Relaxed structures: TaNb7N8

One point defect at a time was put into TaNb7N8: N vacancy (site 3 of 3); Nb vacancy (site 1 of 4). The perfect cell has 32 atoms. Its lattice was held, and the atoms relaxed.

TaNb7N8 (Fmm2), relaxed in r2SCAN (VASP):
{"group": "Fmm2", "cell": {"a": 5.903, "b": 11.512, "c": 10.223}, "sites": [["N", "8c", 0, 0.1247, 0.0428], ["N", "8c", 0, 0.1251, 0.5416], ["N", "16e", 0.2482, 0.1246, 0.2911], ["Nb", "4a", 0, 0, 0.7079], ["Nb", "8b", 0.25, 0.25, 0.4584], ["Nb", "8c", 0, 0.2495, 0.7083], ["Nb", "8d", 0.2493, 0, 0.4586], ["Ta", "4a", 0, 0, 0.2084]]}

A neutral N vacancy (site 3 of 3) in TaNb7N8 (Fmm2), 32-atom cell, relaxed in r2SCAN (VASP):
31
Lattice="5.9028 0 0 0 5.756 -5.1116 0 5.756 5.1116" pbc="T T T"
Nb 1.476 5.736 -4.688
Nb 4.427 5.736 -4.688
N 1.483 4.323 -2.977
N 4.42 4.323 -2.977
N 1.495 7.19 -2.995
N 4.408 7.19 -2.995
Nb 0 2.881 -2.121
Nb 2.951 2.887 -2.129
Nb 0 5.765 -2.126
Ta 2.951 5.759 -2.136
Nb 0 8.62 -2.13
Nb 2.951 8.636 -2.136
N 0 1.435 -0.438
N 0 4.328 -0.422
N 2.951 4.335 -0.44
N 0 7.197 -0.426
N 2.951 7.192 -0.438
N 0 10.066 -0.434
N 2.951 10.056 -0.427
Nb 1.471 2.899 0.426
Nb 4.432 2.899 0.426
Nb 1.473 5.759 0.425
Nb 4.429 5.759 0.425
Nb 1.477 8.631 0.427
Nb 4.425 8.631 0.427
N 1.461 4.322 2.135
N 4.442 4.322 2.135
N 1.472 7.19 2.151
N 4.431 7.19 2.151
Nb 2.951 5.739 2.987
Ta 0 5.759 2.99

A neutral N vacancy (site 3 of 3) in TaNb7N8 (Fmm2), 32-atom cell, relaxed in PBEsol (VASP):
31
Lattice="5.8659 0 0 0 5.7154 -5.0796 0 5.7154 5.0796" pbc="T T T"
Nb 1.465 5.699 -4.66
Nb 4.401 5.699 -4.66
N 1.473 4.29 -2.96
N 4.393 4.29 -2.96
N 1.485 7.14 -2.974
N 4.381 7.14 -2.974
Nb 0 2.862 -2.109
Nb 2.933 2.863 -2.115
Nb 0 5.724 -2.114
Ta 2.933 5.718 -2.121
Nb 0 8.559 -2.118
Nb 2.933 8.576 -2.122
N 0 1.426 -0.436
N 0 4.298 -0.419
N 2.933 4.294 -0.434
N 0 7.145 -0.422
N 2.933 7.143 -0.433
N 0 9.993 -0.429
N 2.933 9.995 -0.424
Nb 1.46 2.875 0.422
Nb 4.406 2.875 0.422
Nb 1.464 5.718 0.423
Nb 4.402 5.718 0.423
Nb 1.468 8.571 0.425
Nb 4.398 8.571 0.425
N 1.454 4.291 2.12
N 4.412 4.291 2.12
N 1.461 7.14 2.134
N 4.405 7.14 2.134
Ta 0 5.717 2.97
Nb 2.933 5.702 2.969

A neutral Nb vacancy (site 1 of 4) in TaNb7N8 (Fmm2), 32-atom cell, relaxed in r2SCAN (VASP):
31
Lattice="5.9028 0 0 0 5.756 -5.1116 0 5.756 5.1116" pbc="T T T"
Nb 4.422 5.756 -4.775
N 4.412 4.351 -2.992
N 4.412 7.161 -2.992
N 1.488 4.29 -2.86
N 1.488 7.222 -2.86
Nb 0.002 2.884 -2.118
Nb 2.953 2.871 -2.116
Nb 0.028 5.756 -2.14
Ta 2.915 5.756 -2.137
Nb 0.002 8.628 -2.118
Nb 2.953 8.641 -2.116
N 3.034 1.473 -0.468
N 5.821 1.464 -0.482
N 3.034 10.039 -0.468
N 5.821 10.048 -0.482
N 0.004 4.315 -0.424
N 2.949 4.32 -0.434
N 0.004 7.197 -0.424
N 2.949 7.192 -0.434
Nb 1.477 2.734 0.437
Nb 4.429 2.874 0.403
Nb 1.472 5.756 0.428
Nb 4.433 5.756 0.427
Nb 4.429 8.638 0.403
Nb 1.477 8.778 0.437
N 1.466 4.322 2.137
N 4.437 4.348 2.125
N 1.466 7.19 2.137
N 4.437 7.164 2.125
Nb 2.953 5.756 3.015
Ta 5.897 5.756 3.009

A neutral Nb vacancy (site 1 of 4) in TaNb7N8 (Fmm2), 32-atom cell, relaxed in PBEsol (VASP):
31
Lattice="5.8659 0 0 0 5.7154 -5.0796 0 5.7154 5.0796" pbc="T T T"
Nb 4.395 5.715 -4.734
N 4.387 4.312 -2.97
N 4.387 7.119 -2.97
N 1.476 4.255 -2.843
N 1.476 7.176 -2.843
Nb 0 2.863 -2.106
Nb 2.935 2.85 -2.104
Nb 0.027 5.715 -2.134
Ta 2.897 5.715 -2.132
Nb 0 8.568 -2.106
Nb 2.935 8.581 -2.104
N 3.015 1.463 -0.466
N 5.784 1.458 -0.477
N 3.015 9.967 -0.466
N 5.784 9.973 -0.477
N 0.005 4.284 -0.421
N 2.93 4.286 -0.429
N 0.005 7.147 -0.421
N 2.93 7.145 -0.429
Nb 1.467 2.719 0.435
Nb 4.401 2.855 0.403
Nb 1.464 5.715 0.423
Nb 4.405 5.715 0.424
Nb 4.401 8.576 0.403
Nb 1.467 8.712 0.435
N 1.458 4.287 2.115
N 4.408 4.316 2.113
N 1.458 7.144 2.115
N 4.408 7.115 2.113
Ta 0.001 5.715 2.994
Nb 2.93 5.715 2.998
